Relaxed structures: Cu2ZnSnS4

In Cu2ZnSnS4, one Sn atom in 4 was replaced by Al, Ga or Bi. All runs used one cell of 32 atoms, in which the atoms and the lattice relaxed.

Al substituting for Sn in Cu2ZnSnS4 (I-42m), 1 in 4, relaxed in r2SCAN (VASP):
{"group": "I-4m2", "cell": {"a": 7.578, "c": 21.669}, "sites": [["Al", "2a", 0, 0, 0], ["Cu", "16j", 0.2448, 0.2483, 0.8773], ["S", "8i", 0, 0.2411, 0.1835], ["S", "8i", 0, 0.244, 0.9388], ["S", "8i", 0, 0.2441, 0.6822], ["S", "8i", 0, 0.2582, 0.4334], ["Sn", "2b", 0, 0, 0.5], ["Sn", "2c", 0, 0.5, 0.25], ["Sn", "2d", 0, 0.5, 0.75], ["Zn", "4e", 0, 0, 0.2513], ["Zn", "4f", 0, 0.5, 0.5021]]}

Al substituting for Sn in Cu2ZnSnS4 (I-42m), 1 in 4, relaxed in PBE (VASP):
{"group": "I-4m2", "cell": {"a": 7.66, "c": 21.859}, "sites": [["Al", "2a", 0, 0, 0], ["Cu", "16j", 0.2445, 0.2477, 0.8774], ["S", "8i", 0, 0.2406, 0.1832], ["S", "8i", 0, 0.2438, 0.9388], ["S", "8i", 0, 0.2442, 0.6817], ["S", "8i", 0, 0.2582, 0.433], ["Sn", "2b", 0, 0, 0.5], ["Sn", "2c", 0, 0.5, 0.25], ["Sn", "2d", 0, 0.5, 0.75], ["Zn", "4e", 0, 0, 0.2516], ["Zn", "4f", 0, 0.5, 0.5018]]}

Ga substituting for Sn in Cu2ZnSnS4 (I-42m), 1 in 4, relaxed in r2SCAN (VASP):
{"group": "I-4m2", "cell": {"a": 7.582, "c": 21.683}, "sites": [["Cu", "16j", 0.245, 0.2489, 0.8771], ["Ga", "2a", 0, 0, 0], ["S", "8i", 0, 0.2416, 0.1833], ["S", "8i", 0, 0.2435, 0.6826], ["S", "8i", 0, 0.2463, 0.9378], ["S", "8i", 0, 0.2581, 0.4335], ["Sn", "2b", 0, 0, 0.5], ["Sn", "2c", 0, 0.5, 0.25], ["Sn", "2d", 0, 0.5, 0.75], ["Zn", "4e", 0, 0, 0.2507], ["Zn", "4f", 0, 0.5, 0.502]]}

Ga substituting for Sn in Cu2ZnSnS4 (I-42m), 1 in 4, relaxed in PBE (VASP):
{"group": "I-4m2", "cell": {"a": 7.668, "c": 21.875}, "sites": [["Cu", "16j", 0.245, 0.2485, 0.8771], ["Ga", "2a", 0, 0, 0], ["S", "8i", 0, 0.2411, 0.183], ["S", "8i", 0, 0.2435, 0.6821], ["S", "8i", 0, 0.2465, 0.9376], ["S", "8i", 0, 0.2582, 0.4331], ["Sn", "2b", 0, 0, 0.5], ["Sn", "2c", 0, 0.5, 0.25], ["Sn", "2d", 0, 0.5, 0.75], ["Zn", "4e", 0, 0, 0.251], ["Zn", "4f", 0, 0.5, 0.5019]]}

Bi substituting for Sn in Cu2ZnSnS4 (I-42m), 1 in 4, relaxed in r2SCAN (VASP):
{"group": "I-4m2", "cell": {"a": 7.684, "c": 21.796}, "sites": [["Bi", "2a", 0, 0, 0], ["Cu", "16j", 0.2464, 0.2484, 0.6259], ["S", "8i", 0, 0.238, 0.6863], ["S", "8i", 0, 0.2461, 0.1825], ["S", "8i", 0, 0.2573, 0.4341], ["S", "8i", 0, 0.2748, 0.928], ["Sn", "2b", 0, 0, 0.5], ["Sn", "2c", 0, 0.5, 0.25], ["Sn", "2d", 0, 0.5, 0.75], ["Zn", "4e", 0, 0, 0.2464], ["Zn", "4f", 0, 0.5, 0.5012]]}

Bi substituting for Sn in Cu2ZnSnS4 (I-42m), 1 in 4, relaxed in PBE (VASP):
{"group": "I-4m2", "cell": {"a": 7.77, "c": 21.982}, "sites": [["Bi", "2a", 0, 0, 0], ["Cu", "16j", 0.2473, 0.2488, 0.6257], ["S", "8i", 0, 0.2384, 0.6856], ["S", "8i", 0, 0.2453, 0.1823], ["S", "8i", 0, 0.2576, 0.4336], ["S", "8i", 0, 0.2741, 0.9281], ["Sn", "2b", 0, 0, 0.5], ["Sn", "2c", 0, 0.5, 0.25], ["Sn", "2d", 0, 0.5, 0.75], ["Zn", "4e", 0, 0, 0.247], ["Zn", "4f", 0, 0.5, 0.5011]]}
